Sr4In3AuN4 (I4mm)

This crystal was modelled from SrInN (P4/nmm) by replacing 25% of the In by Au in an ordered pattern.

How was it computed?
Structure relaxed by r2SCAN in the program VASP. Also run on that structure: the hybrid HSE06 (VASP). Relaxed separately: PBEsol (VASP) and the machine-learned potential SevenNet-0.

Computing times, on virtual CPUs of a shared Intel Xeon server
Method | k-points | One run
r2SCAN (VASP) | 6×6×6 | 3.7 min on 4 CPUs
PBEsol (VASP) | 6×6×6 | 3.6 min on 2 CPUs
rMS-RPBEl (VASP) | 6×6×6 | 8.7 min on 2 CPUs
HSE06 (VASP) | 6×6×6 | 57 min on 16 CPUs
SevenNet-0 | n/a | under 1 s on 1 CPU
One run is the wall time to compute the 12-atom cell from scratch, at fixed geometry with those k-points, plus any analysis of its bands, orbitals and charges, which differs between methods. HSE06 (VASP) takes its exact exchange from every second k-point along each axis.

HSE06 tends to make a metal's bands too wide and its moments too large, so a GGA is often nearer to measurement. The density of states is a broadened average over interpolated bands, and can be 20% or more from the value at the Fermi level itself.

Where are the atoms?
The crystal is tetragonal (I4mm). Its primitive cell in POSCAR format:
Sr4In3AuN4
1.0
-3.7999 3.7999 0
-3.7999 -3.7999 0
3.7999 0 8.3684
N Sr Au In
4 4 1 3
Direct
0.1702 0.1702 0.8403
0.6666 0.6666 0.8331
0.3333 0.8333 0.1666
0.8333 0.3333 0.1666
0.8221 0.8221 0.1442
0.3201 0.3201 0.1403
0.676 0.176 0.8519
0.176 0.676 0.8519
0.0445 0.0445 0.589
0.5439 0.5439 0.5879
0.457 0.957 0.414
0.957 0.457 0.414

What is known of its stability?
At 0 K, SevenNet-0 finds no imaginary vibration in a supercell of 48 atoms. Its r2SCAN energy of mixing from SrInN and SrAuN in the P4/nmm structure is −23 meV/atom.

What does the calculation predict?
Property | r2SCAN | HSE06 | PBEsol | SevenNet-0
Formation energy (eV/atom) | −0.564 | n/a | −0.489 | −0.417
Volume per atom (Å³) | 20.14 | n/a | 19.55 | 20.49
Bulk modulus (GPa) | n/a | n/a | n/a | 58
Density of states within 0.4 eV of E_F (states/eV per atom) | 0.34 | 0.19 | 0.38 | n/a

It has no band gap in r2SCAN. It has none in HSE06 either.